Crystal record: PdPt2Ni9 (Cmmm)

This crystal was derived from FePt2Ni9 (Cmmm; itself made from PtNi3 by substitution) by replacing Fe by Pd.

We optimised the atoms and lattice with plane-wave PBE in VASP, keeping the symmetry. For comparison we relaxed it with the machine-learned potential PET-OMat-S.

Computing times, on virtual CPUs of a shared server
Method | k-points | One run
PBE (VASP) | 6×6×8 | 3.1 min on 16 CPUs
PET-OMat-S | n/a | under 1 s on 1 CPU
One run is the wall time to compute the 12-atom cell from scratch, at fixed geometry with those k-points, plus any analysis of its bands, orbitals and charges, which differs between methods.

The density of states is a broadened average over interpolated bands, and can be 20% or more from the value at the Fermi level itself. The spins were started parallel, and another order may lie lower.

Property | PBE | PET-OMat-S
Formation energy (eV/atom) | −0.040 | −0.042
Spin moment per atom (μB) | 0.61 | n/a
Volume per atom (Å³) | 12.17 | 12.08
Bulk modulus (GPa) | n/a | 200
Density of states within 0.4 eV of E_F (states/eV per atom) | 1.51 | n/a

It has no band gap in PBE, and the states at the Fermi level are mainly Ni d.

At 0 K, PET-OMat-S finds no imaginary vibration in a supercell of 24 atoms.

The crystal is orthorhombic, Cmmm (No. 65), with a = 5.161 Å, b = 15.486 Å, c = 3.655 Å. Its sites are Pd 2a (0, 0, 0); Ni 8q (0.250, 0.0834, 1/2), 2b (0, 1/2, 0), 4i (0, 0.1670, 0), 4f (1/4, 1/4, 1/2); Pt 4i (0, 0.3340, 0).